Relaxed structures: CdSnO3

A uniaxial stress strained CdSnO3 along [1-100]. Positive strain is tensile. The atoms and the rest of the lattice relaxed, so that the only stress is the imposed one.

CdSnO3 (R32), +0.75% uniaxial strain along [1-100], relaxed in PBEsol (VASP):
{"group": "C2", "cell": {"a": 9.739, "b": 5.558, "c": 5.784, "beta": 123.96}, "sites": [["Cd", "4c", 0.1141, 0.0012, 0.3387], ["O", "2a", 0, 0.3317, 0], ["O", "2b", 0, 0.2267, 0.5], ["O", "4c", 0.1351, 0.6358, 0.4992], ["O", "4c", 0.1669, 0.8341, 0.0012], ["Sn", "4c", 0.1042, 0.4997, 0.8124]]}

CdSnO3 (R32), +1.5% uniaxial strain along [1-100], relaxed in PBEsol (VASP):
{"group": "C2", "cell": {"a": 9.811, "b": 5.535, "c": 5.783, "beta": 124.06}, "sites": [["Cd", "4c", 0.1155, 0.0025, 0.3394], ["O", "2a", 0, 0.3311, 0], ["O", "2b", 0, 0.2253, 0.5], ["O", "4c", 0.1342, 0.6357, 0.4983], ["O", "4c", 0.1679, 0.8342, 0.0027], ["Sn", "4c", 0.1044, 0.4994, 0.8127]]}

CdSnO3 (R32), +2.25% uniaxial strain along [1-100], relaxed in PBEsol (VASP):
{"group": "C2", "cell": {"a": 9.884, "b": 5.511, "c": 5.781, "beta": 124.15}, "sites": [["Cd", "4c", 0.117, 0.0038, 0.3402], ["O", "2a", 0, 0.3304, 0], ["O", "2b", 0, 0.2238, 0.5], ["O", "4c", 0.1333, 0.6357, 0.4974], ["O", "4c", 0.1689, 0.8342, 0.0044], ["Sn", "4c", 0.1045, 0.4992, 0.813]]}

CdSnO3 (R32), +2.25% uniaxial strain along [1-100], other dimensions held, relaxed in PBEsol (VASP):
{"group": "C2", "cell": {"a": 9.884, "b": 5.581, "c": 5.827, "beta": 124.43}, "sites": [["Cd", "4c", 0.1155, 0.0023, 0.3403], ["O", "2a", 0, 0.3327, 0], ["O", "2b", 0, 0.2261, 0.5], ["O", "4c", 0.1342, 0.6357, 0.4994], ["O", "4c", 0.1683, 0.8332, 0.0025], ["Sn", "4c", 0.1042, 0.4994, 0.8126]]}
